Magnetic moments of ZrFe4Al8 (I4/mmm)

The starting structure is Materials Project mp-1105077.

VASP relaxed the atoms and the lattice in PBE, with PBE PAW potentials (Al, Fe_pv, Zr_sv), a 520 eV cutoff, Gaussian smearing of 0.1 eV and 6×6×6 k-points along the computed cell's own vectors. The spins are collinear and spin–orbit coupling is left out, so no moment has an orbital part. An atom's moment is the part within a sphere round it, so the atoms' moments needn't add up to the cell's. In a test, such moments on V to Ni lay typically 0.2 to 0.4 μB from measured ordered moments. In a test, a search of spin orders like the one below ended with antiparallel spins for three in four known antiferromagnets, and with parallel ones for seven in eight ferromagnets.

Computing times, on virtual CPUs of a shared Intel Xeon server
Method | k-points | Work | Runs | Total CPU time
PBE (VASP) | 6×6×6 | 1 cell of 13 atoms, relaxed | 6 | 4.3 h
A total includes any relaxation, mostly from another method's geometry, and further runs for band edges, spin states, other properties or references, whose cells and meshes can differ.

The PBE formation energy is against the pure elements, each relaxed by the same method, and has no fitted corrections. In a test on known compounds, such values lay typically 0.05 eV per atom from measured enthalpies, and over 0.18 in one case of ten. It doesn't show whether the crystal is stable against other compounds.

The crystal is tetragonal (I4/mmm). Its 13-atom cell in JSON:
{"lattice_angstrom": [[-4.2933, 4.2933, 2.4902], [4.2933, -4.2933, 2.4902], [4.2933, 4.2933, -2.4902]], "species": ["Al", "Al", "Al", "Al", "Al", "Al", "Al", "Al", "Fe", "Fe", "Fe", "Fe", "Zr"], "fractional": [[0.3376, 0.0, 0.3376], [0.6624, 0.0, 0.6624], [0.0, 0.6624, 0.6624], [0.0, 0.3376, 0.3376], [0.283, 0.5, 0.783], [0.717, 0.5, 0.217], [0.5, 0.717, 0.217], [0.5, 0.283, 0.783], [0.0, 0.0, 0.5], [0.5, 0.5, 0.5], [0.0, 0.5, 0.0], [0.5, 0.0, 0.0], [0.0, 0.0, 0.0]]}

Spin moments in μB, in the same order of atoms:
PBE: −0.02 −0.02 −0.02 −0.02 −0.02 −0.02 −0.02 −0.02 1.34 1.34 1.34 1.34 −0.12

Property | Method and value
Net spin moment of the 13-atom cell | PBE gives 4.75 μB
Formation energy | PBE gives −0.431 eV/atom
Volume | PBE gives 14.12 Å³ per atom

In PBE the state given has parallel spins, and no gap or one of under 0.1 eV. Its spins started with sizes of 3 μB on Fe. The crystal was first relaxed from a start with parallel spins, and two other patterns of signs were then tried at that geometry. The first state is the one given. The nearest other had antiparallel spins that cancel, and lay 5 meV per atom of Fe above it. So small a difference leaves the true order open. The relaxation kept the symmetry of the atoms and their starting spins. Any distortions of under 0.02 Å were then averaged out.